Monoclinic MoTa2VC2 from first principles

MoTa2VC2 was derived from TiTa2VC2 (Pm; itself made from Ta2C by substitution) by replacing Ti by Mo.

r2SCAN: meta-GGA DFT (our DFT code), gave the structure
PBEsol: plane-wave DFT (our DFT code), relaxed for itself

Computing times, on virtual CPUs of a shared AMD EPYC server
Method | k-points | One run
r2SCAN (our DFT code) | 8×12×7 | 67 s on 1 CPU
PBEsol (our DFT code) | 8×12×7 | 59 s on 1 CPU
r2SCAN-L (VASP) | 8×12×7 | not given
r2SCAN+SOC (our DFT code) | 8×12×7 | 2.5 min on 2 CPUs
HSE06 (our DFT code) | 7×10×6 | 66 s on 4 CPUs
One run is the wall time to compute the 6-atom cell from scratch, at fixed geometry with those k-points, plus any analysis of its bands, orbitals and charges, which differs between methods.

The formation energy's elemental references include diamond-cubic C. The plasma energy is the unscreened one, from the bands' slopes on the Fermi surface, which was sampled on a fine grid of its own, and not on the k-mesh. It is not the plasmon's energy, which is shifted by transitions between bands. Among metals that have been measured, Drude fits to optical data mostly come within 10% of such values for simple and noble metals. They are up to about 40% lower for transition metals and their compounds, and lower still for strongly correlated ones. The mean over directions is a root mean square. Spin-orbit coupling can matter with Ta: in tests on metals with 5d elements, it lowered the plasma energy by 5% typically and 17% at most. The resistivity is only the part that phonons cause in a perfect, ordered crystal, by the Boltzmann equation with harmonic phonons and no thermal expansion. In tests, half of 74 compounds measured 1.1 to 2 times r2SCAN's value, or 1.2 to 2.1 times PBEsol's, in part from their defects. A quarter measured more, carbides often several times as much, and a few about a third less than was computed. Spin-orbit coupling is left out, and can matter with Ta: in tests with Ta, W, Re, Ir and Pt, leaving it out put the resistivity 4 to 36% low. The mean over directions is the inverse of the mean conductivity, and is near a polycrystal's value.

The crystal is monoclinic (Pm). Its primitive cell in POSCAR format:
MoTa2VC2
1.0
4.7689 0 0.0606
0 3.0529 0
0.062 0 5.2528
C Mo V Ta
2 1 1 2
Direct
0.9898 0 0.0061
0.9974 0.5 0.494
0.2439 0.5 0.8294
0.7653 0.5 0.1735
0.7386 0 0.6752
0.265 0 0.3219

At 0 K, r2SCAN finds no imaginary vibration in a supercell of 144 atoms.

Property | r2SCAN | PBEsol
Formation energy (eV/atom) | −0.542 | −0.505
Volume per atom (Å³) | 12.74 | 12.55
Resistivity from phonons at 300 K (mean over directions), in μΩ cm | 23.1 | 20.1
Drude plasma energy (mean over directions), in eV | 4.03 | 3.87

It has no band gap in r2SCAN, and the states at the Fermi level are mainly V d, Ta d and Mo d. It has none in HSE06 either.